Ba2GaPO6 (Pmm2)

Ba2GaPO6 was derived from Ba2GaVO6 (Pmm2; itself made from PbTiO3 by substitution) by replacing V by P.

PBE: plane-wave DFT, gave the structure
HSE06: hybrid DFT, at the PBE geometry
PET-OMAD-S: machine-learned potential, relaxed for itself
r2SCAN: meta-GGA DFT, at the PBE geometry

Computing times, on virtual CPUs of a shared Intel Xeon (Granite Rapids) server
Method | k-points | One run
PBE | 8×4×7 | 50 s on 1 CPU
r2SCAN | 8×4×7 | 94 s on 1 CPU
HSE06 | 4×2×4 | 4.2 min on 1 CPU
PET-OMAD-S | n/a | under 1 s on 1 CPU
One run is the wall time to compute the 10-atom cell from scratch, at fixed geometry with those k-points, plus any analysis of its bands, orbitals and charges, which differs between methods.

The cell's proportions changed by 31% as it relaxed. A machine-learned potential finds that this structure, once disturbed, distorts and gains at least 217 meV per atom. The formation energy's elemental references include orthorhombic P.

The crystal is orthorhombic (Pmm2). Its primitive cell in fractional coordinates:
a, b, c = 3.689, 7.468, 5.068 Å; α, β, γ = 90°, 90°, 90°
O 0.5 0.6922 0.5163
O 0 0 0.5189
O 0.5 0 0.0383
O 0.5 0.3078 0.5163
O 0 0.5 0.3899
O 0.5 0.5 0.0662
P 0.5 0.5 0.3783
Ga 0.5 0 0.397
Ba 0 0.7442 0.8992
Ba 0 0.2558 0.8992

Ga has 5 O at 1.82 to 2.38 Å; P has 5 O at 1.58 to 1.85 Å.

At 0 K, PET-OMAD-S finds it unstable, with imaginary vibration at the zone centre (down to 493i cm⁻¹).

Band gap (eV): PBE gives 0.31, HSE06 gives 2.00, r2SCAN gives 0.86
Formation energy (eV/atom): PBE gives −2.273
Volume per atom (Å³): PBE gives 13.96, PET-OMAD-S gives 13.26
Harmonic-mean electron mass (m_e): PBE gives 0.311, r2SCAN gives 0.332

In PBE the gap is indirect; the valence edge is mainly O p.